Crystal record: Mn3Ag2GaO8 (P2/c)

The starting structure is that of Li2Mn3GaO8 (P2/c), with Li replaced by Ag.

VASP relaxed the atoms and the lattice in PBE+U, with PBE PAW potentials (O, Mn_pv, Ga_d, Ag), a 520 eV cutoff, Gaussian smearing of 0.05 eV, U = 3.9 eV on Mn d and 5×4×3 k-points along the computed cell's own vectors. r2SCAN was run once at that geometry, with no U, from the same starting spins. The spins are collinear and spin–orbit coupling is left out, so no moment has an orbital part. An atom's moment is the part within a sphere round it, so the atoms' moments needn't add up to the cell's. In a test, such moments on V to Ni lay typically 0.2 to 0.4 μB from measured ordered moments. In a test, a search of spin orders like the one below ended with antiparallel spins for three in four known antiferromagnets, and with parallel ones for seven in eight ferromagnets.

Computing times, on virtual CPUs of a shared server
Method | k-points | Work | Runs | Total CPU time
PBE+U (VASP) | 5×4×3 | 1 cell of 28 atoms, relaxed | 5 | 6.5 h
r2SCAN (VASP) | 5×4×3 | 1 cell of 28 atoms, fixed geometry | 1 | 2.4 h
A total includes any relaxation, mostly from another method's geometry, and further runs for band edges, spin states, other properties or references, whose cells and meshes can differ.

In a metal, r2SCAN tends to overstate moments. The PBE+U formation energy is against the pure elements, each relaxed by the same method but with no U on Mn. It includes the fitted corrections of Wang et al. (2021) that the Materials Project uses: −0.687 eV for each O and −1.668 eV for each Mn. In a test on known compounds, such values lay typically 0.05 eV per atom from measured enthalpies, and over 0.18 in one case of ten. It doesn't show whether the crystal is stable against other compounds.

Property | Method and value
Net spin moment of the 28-atom cell | PBE+U gives 20.00 μB, r2SCAN gives 20.00 μB
Formation energy | PBE+U gives −1.585 eV/atom
Volume | PBE+U gives 11.96 Å³ per atom

In PBE+U the state given has parallel spins, and no gap or one of under 0.1 eV. Its spins started with sizes of 5 μB on Mn. The crystal was first relaxed from a start with parallel spins, and two other patterns of signs were then tried at that geometry. The first state is the one given. The nearest other had antiparallel spins that don't cancel, with a net moment of 12.00 μB for this cell, and lay 26 meV per atom of Mn above it. An order that wasn't tried may lie lower. The relaxation kept the symmetry of the atoms and their starting spins. Any distortions of under 0.02 Å were then averaged out.

The crystal is monoclinic (P2/c). Its 28-atom cell in JSON:
{"lattice_angstrom": [[6.1029, 0.0, -0.0484], [0.0, 6.3381, 0.0], [-6.1649, 0.0, 8.705]], "species": ["O", "O", "O", "O", "O", "O", "O", "O", "O", "O", "O", "O", "O", "O", "O", "O", "Mn", "Mn", "Mn", "Mn", "Mn", "Mn", "Ga", "Ga", "Ag", "Ag", "Ag", "Ag"], "fractional": [[0.7963, 0.7857, 0.0255], [0.7963, 0.2143, 0.5255], [0.2037, 0.7857, 0.4745], [0.2037, 0.2143, 0.9745], [0.2136, 0.7517, 0.0155], [0.2136, 0.2483, 0.5155], [0.229, 0.9709, 0.2281], [0.2219, 0.4388, 0.7316], [0.2219, 0.5612, 0.2316], [0.229, 0.0291, 0.7281], [0.7781, 0.5612, 0.2684], [0.771, 0.0291, 0.7719], [0.771, 0.9709, 0.2719], [0.7781, 0.4388, 0.7684], [0.7864, 0.7517, 0.4845], [0.7864, 0.2483, 0.9845], [0.0, 0.0, 0.5], [0.0, 0.5, 0.5], [0.0, 0.2283, 0.75], [0.0, 0.5, 0.0], [0.0, 0.0, 0.0], [0.0, 0.7717, 0.25], [0.5, 0.7593, 0.25], [0.5, 0.2407, 0.75], [0.3582, 0.7312, 0.8656], [0.3582, 0.2688, 0.3656], [0.6418, 0.7312, 0.6344], [0.6418, 0.2688, 0.1344]]}

Spin moments in μB, in the same order of atoms:
PBE+U: −0.10 −0.10 −0.10 −0.10 −0.12 −0.12 −0.13 −0.11 −0.11 −0.13 −0.11 −0.13 −0.13 −0.11 −0.12 −0.12 3.46 4.07 3.45 4.07 3.46 3.45 0.04 0.04 −0.13 −0.13 −0.13 −0.13
r2SCAN: 0.01 0.01 0.01 0.01 −0.06 −0.06 −0.06 −0.06 −0.06 −0.06 −0.06 −0.06 −0.06 −0.06 −0.06 −0.06 3.14 3.89 3.12 3.89 3.14 3.12 0.05 0.05 −0.06 −0.06 −0.06 −0.06